Relaxed structures: CdHgZnS3

Films of CdHgZnS3 with (100) faces were cut to different thicknesses. Each has the bulk's composition, and bare surfaces. Indices refer to the conventional cell of the ordered crystal (P21). The in-plane lattice was held at the bulk's, and all atoms relaxed.

CdHgZnS3 (P21), relaxed in PBEsol:
{"group": "P2_1", "cell": {"a": 6.951, "b": 6.551, "c": 6.955, "beta": 119.94}, "sites": [["Cd", "2a", 0.334, 0.4993, 0.0072], ["Hg", "2a", 0.0079, 0.4992, 0.3317], ["S", "2a", 0.019, 0.1108, 0.3321], ["S", "2a", 0.3357, 0.1145, 0.0223], ["S", "2a", 0.3566, 0.6447, 0.3535], ["Zn", "2a", 0.3398, 0.0005, 0.3401]]}

CdHgZnS3 (P21), relaxed in r2SCAN+D3(BJ):
{"group": "P2_1", "cell": {"a": 6.973, "b": 6.569, "c": 6.976, "beta": 119.93}, "sites": [["Cd", "2a", 0.3343, 0.4994, 0.0078], ["Hg", "2a", 0.0089, 0.4991, 0.332], ["S", "2a", 0.0194, 0.11, 0.3318], ["S", "2a", 0.3356, 0.1141, 0.0229], ["S", "2a", 0.358, 0.6457, 0.3546], ["Zn", "2a", 0.3398, 0.0007, 0.3401]]}

The (100) surface of CdHgZnS3 (P21), 6.0 Å film, relaxed in HSE06:
12
Lattice="6.6166 0 0 0 7.0348 0 0 0 16.934" pbc="T T F"
S 2.537 2.098 6.446
S 5.753 4.959 6.427
Hg 0.257 2.837 6.726
Cd 3.415 4.371 6.892
S 5.581 1.136 8.406
Zn 6.482 5.977 8.445
Zn 3.173 1.065 8.489
S 2.273 5.906 8.528
Cd 0.107 2.671 10.042
Hg 3.565 4.205 10.208
S 2.445 2.083 10.507
S 5.845 4.944 10.488

The (100) surface of CdHgZnS3 (P21), 6.0 Å film, relaxed in PBEsol:
12
Lattice="6.5509 0 0 0 6.9594 0 0 0 16.934" pbc="T T F"
S 5.684 4.937 6.435
S 2.523 2.046 6.465
Hg 0.272 2.841 6.755
Cd 3.387 4.297 6.967
S 5.509 1.117 8.385
Zn 6.411 5.916 8.437
Zn 3.136 1.051 8.497
S 2.233 5.849 8.549
Cd 0.112 2.669 9.967
Hg 3.547 4.125 10.179
S 2.409 2.029 10.498
S 5.798 4.92 10.469

The (100) surface of CdHgZnS3 (P21), 6.0 Å film, relaxed in r2SCAN:
12
Lattice="6.6012 0 0 0 7.0188 0 0 0 16.934" pbc="T T F"
S 5.684 5.022 6.418
S 2.536 2.048 6.476
Hg 0.367 3.024 6.619
Cd 3.406 4.32 7.015
S 5.521 1.158 8.355
Zn 6.455 6.038 8.416
Zn 3.154 0.988 8.518
S 2.22 5.868 8.579
Cd 0.105 2.705 9.919
Hg 3.668 4.001 10.315
S 2.383 2.004 10.516
S 5.837 4.978 10.458

The (100) surface of CdHgZnS3 (P21), 6.0 Å film, relaxed in r2SCAN+D3(BJ):
12
Lattice="6.5688 0 0 0 6.9818 0 0 0 16.934" pbc="T T F"
S 5.668 4.995 6.422
S 2.526 2.019 6.465
Hg 0.341 2.966 6.643
Cd 3.389 4.289 6.994
S 5.503 1.158 8.358
Zn 6.424 5.996 8.423
Zn 3.14 0.992 8.511
S 2.219 5.831 8.576
Cd 0.104 2.699 9.94
Hg 3.626 4.023 10.291
S 2.384 1.993 10.512
S 5.81 4.97 10.469

The (100) surface of CdHgZnS3 (P21), 12.0 Å film, relaxed in HSE06:
24
Lattice="6.6166 0 0 0 7.0348 0 0 0 22.9538" pbc="T T F"
S 2.583 2.164 6.386
S 5.849 4.884 6.383
Hg 0.256 2.716 6.879
Cd 3.509 4.383 6.919
Zn 6.548 5.935 8.339
Zn 3.26 1.127 8.354
S 5.64 1.072 8.429
S 2.318 5.992 8.436
S 2.494 2.264 10.31
S 5.809 4.757 10.289
Cd 6.554 2.311 10.469
Hg 3.229 4.727 10.501
Cd 3.246 1.217 12.485
Hg 6.537 5.836 12.453
S 5.802 1.263 12.644
S 2.5 5.805 12.665
S 2.332 2.456 14.525
S 5.626 4.57 14.517
Zn 6.569 2.401 14.599
Zn 3.24 4.628 14.615
Cd 0.201 6.18 16.035
Hg 3.565 0.811 16.075
S 5.892 1.364 16.567
S 2.541 5.679 16.571

The (100) surface of CdHgZnS3 (P21), 12.0 Å film, relaxed in PBEsol:
24
Lattice="6.5509 0 0 0 6.9594 0 0 0 22.9538" pbc="T T F"
S 2.567 2.131 6.436
S 5.79 4.849 6.43
Hg 0.258 2.697 6.965
Cd 3.483 4.322 7.021
Zn 3.227 1.12 8.391
Zn 6.479 5.866 8.375
S 5.571 1.046 8.469
S 2.277 5.947 8.473
S 2.47 2.231 10.318
S 5.759 4.709 10.294
Cd 6.491 2.286 10.476
Hg 3.201 4.674 10.502
Cd 3.216 1.204 12.478
Hg 6.477 5.776 12.452
S 5.745 1.259 12.635
S 2.483 5.741 12.66
S 2.296 2.444 14.484
S 5.553 4.502 14.481
Zn 6.502 2.37 14.563
Zn 3.204 4.583 14.579
Cd 0.208 6.127 15.933
Hg 3.533 0.793 15.989
S 5.842 1.359 16.518
S 2.514 5.6 16.524

The (100) surface of CdHgZnS3 (P21), 12.0 Å film, relaxed in r2SCAN:
24
Lattice="6.6012 0 0 0 7.0188 0 0 0 22.9538" pbc="T T F"
S 2.593 2.137 6.403
S 5.832 4.893 6.396
Hg 0.274 2.734 6.903
Cd 3.506 4.354 6.976
Zn 6.529 5.93 8.344
Zn 3.256 1.114 8.366
S 5.615 1.058 8.438
S 2.294 5.991 8.447
S 2.49 2.246 10.301
S 5.799 4.745 10.268
Cd 6.537 2.299 10.467
Hg 3.212 4.719 10.515
Hg 6.513 5.82 12.438
Cd 3.237 1.221 12.486
S 5.79 1.274 12.653
S 2.498 5.793 12.686
S 2.314 2.462 14.516
S 5.595 4.548 14.507
Zn 6.557 2.406 14.588
Zn 3.229 4.609 14.61
Cd 0.206 6.184 15.978
Hg 3.574 0.786 16.051
S 5.894 1.383 16.551
S 2.531 5.645 16.558

The (100) surface of CdHgZnS3 (P21), 12.0 Å film, relaxed in r2SCAN+D3(BJ):
24
Lattice="6.5688 0 0 0 6.9818 0 0 0 22.9538" pbc="T T F"
S 2.583 2.118 6.406
S 5.811 4.875 6.399
Hg 0.266 2.71 6.924
Cd 3.491 4.332 6.988
Zn 3.238 1.108 8.372
Zn 6.498 5.895 8.35
S 5.586 1.051 8.457
S 2.283 5.957 8.463
S 2.477 2.234 10.3
S 5.769 4.719 10.267
Cd 6.505 2.286 10.479
Hg 3.196 4.694 10.526
Hg 6.48 5.789 12.428
Cd 3.221 1.215 12.475
S 5.761 1.267 12.654
S 2.485 5.764 12.687
S 2.301 2.45 14.496
S 5.567 4.526 14.491
Zn 6.522 2.393 14.582
Zn 3.214 4.588 14.603
Hg 3.551 0.791 16.03
Cd 0.207 6.151 15.966
S 5.868 1.384 16.547
S 2.526 5.608 16.555

The (100) surface of CdHgZnS3 (P21), 18.1 Å film, relaxed in HSE06:
36
Lattice="6.6166 0 0 0 7.0348 0 0 0 28.9737" pbc="T T F"
S 2.606 2.162 6.354
S 5.872 4.887 6.354
Hg 0.279 2.719 6.838
Cd 3.53 4.383 6.875
Zn 3.281 1.13 8.327
Zn 6.567 5.932 8.317
S 5.661 1.072 8.386
S 2.338 5.994 8.391
S 2.518 2.259 10.287
S 5.84 4.767 10.275
Cd 6.579 2.32 10.414
Hg 3.267 4.714 10.432
Cd 3.265 1.213 12.482
Hg 6.558 5.831 12.48
S 5.813 1.253 12.578
S 2.515 5.814 12.589
Zn 6.572 2.399 14.484
S 2.32 2.492 14.475
Zn 3.263 4.649 14.49
S 5.629 4.557 14.498
S 5.823 1.235 16.384
S 2.505 5.796 16.396
Hg 3.25 1.217 16.494
Cd 6.573 5.836 16.492
Hg 6.576 2.334 18.542
Cd 3.271 4.728 18.56
S 2.532 2.282 18.699
S 5.827 4.79 18.686
S 5.647 1.055 20.582
Zn 6.59 5.919 20.647
S 2.353 5.976 20.587
Zn 3.259 1.116 20.657
Cd 0.222 2.665 22.098
Hg 3.587 4.33 22.136
S 2.563 2.161 22.62
S 5.914 4.886 22.62

The (100) surface of CdHgZnS3 (P21), 18.1 Å film, relaxed in PBEsol:
36
Lattice="6.5509 0 0 0 6.9594 0 0 0 28.9737" pbc="T T F"
S 2.588 2.129 6.438
S 5.81 4.854 6.434
Hg 0.28 2.702 6.958
Cd 3.503 4.323 7.013
Zn 3.246 1.123 8.398
Zn 6.497 5.866 8.386
S 5.591 1.048 8.46
S 2.296 5.95 8.462
S 2.493 2.226 10.33
S 5.789 4.718 10.313
Cd 6.515 2.295 10.455
Hg 3.236 4.663 10.468
Cd 3.236 1.201 12.507
Hg 6.499 5.771 12.506
S 5.758 1.248 12.605
S 2.499 5.75 12.619
Zn 6.51 2.379 14.484
S 2.29 2.473 14.472
S 5.565 4.5 14.502
Zn 3.234 4.594 14.49
S 5.775 1.223 16.355
S 2.483 5.725 16.369
Hg 3.223 1.202 16.468
Cd 6.512 5.772 16.466
Hg 6.511 2.31 18.506
Cd 3.239 4.678 18.518
S 5.769 4.747 18.643
S 2.513 2.255 18.661
S 5.572 1.023 20.512
S 2.315 5.925 20.513
Zn 3.221 1.107 20.588
Zn 6.522 5.85 20.576
Cd 0.227 2.65 21.961
Hg 3.555 4.271 22.015
S 2.535 2.119 22.539
S 5.863 4.844 22.536

The (100) surface of CdHgZnS3 (P21), 18.1 Å film, relaxed in r2SCAN:
36
Lattice="6.6012 0 0 0 7.0188 0 0 0 28.9737" pbc="T T F"
S 2.615 2.135 6.378
S 5.854 4.897 6.377
Hg 0.296 2.737 6.87
Cd 3.526 4.355 6.939
Zn 3.277 1.117 8.346
Zn 6.548 5.928 8.332
S 5.635 1.059 8.402
S 2.315 5.993 8.409
S 2.515 2.24 10.286
S 5.835 4.757 10.267
Cd 6.563 2.309 10.417
Hg 3.256 4.705 10.448
Cd 3.257 1.215 12.49
Hg 6.538 5.812 12.484
S 5.803 1.261 12.591
S 2.517 5.801 12.614
Zn 6.556 2.399 14.48
S 2.3 2.501 14.47
S 5.601 4.531 14.504
Zn 3.255 4.633 14.493
S 5.818 1.232 16.36
S 2.502 5.772 16.383
Hg 3.237 1.221 16.489
Cd 6.558 5.817 16.484
Hg 6.556 2.327 18.526
Cd 3.262 4.723 18.556
S 2.535 2.275 18.707
S 5.816 4.792 18.687
S 5.615 1.04 20.565
Zn 3.248 1.105 20.642
Zn 6.578 5.916 20.627
S 2.335 5.974 20.571
Cd 0.226 2.678 22.035
Hg 3.597 4.296 22.104
S 2.553 2.135 22.596
S 5.915 4.898 22.596

The (100) surface of CdHgZnS3 (P21), 18.1 Å film, relaxed in r2SCAN+D3(BJ):
36
Lattice="6.5688 0 0 0 6.9818 0 0 0 28.9737" pbc="T T F"
S 2.606 2.116 6.398
S 5.833 4.881 6.396
Hg 0.29 2.716 6.904
Cd 3.511 4.333 6.966
Zn 3.259 1.113 8.369
S 5.607 1.054 8.434
Zn 6.517 5.894 8.355
S 2.304 5.96 8.439
S 2.503 2.228 10.303
S 5.807 4.734 10.284
Cd 6.531 2.299 10.441
Hg 3.24 4.681 10.47
Cd 3.24 1.211 12.498
Hg 6.504 5.78 12.494
S 5.772 1.253 12.601
S 2.503 5.771 12.625
Zn 6.523 2.386 14.48
S 2.286 2.489 14.47
S 5.571 4.507 14.504
Zn 3.238 4.609 14.493
S 5.787 1.224 16.349
S 2.488 5.742 16.373
Hg 3.22 1.216 16.48
Cd 6.524 5.785 16.475
Hg 6.525 2.315 18.503
Cd 3.247 4.697 18.533
S 2.523 2.262 18.69
S 5.788 4.768 18.67
S 5.588 1.035 20.535
S 2.322 5.942 20.54
Zn 3.233 1.101 20.618
Zn 6.544 5.883 20.604
Cd 0.227 2.663 22.008
Hg 3.575 4.279 22.07
S 2.548 2.114 22.577
S 5.891 4.88 22.576
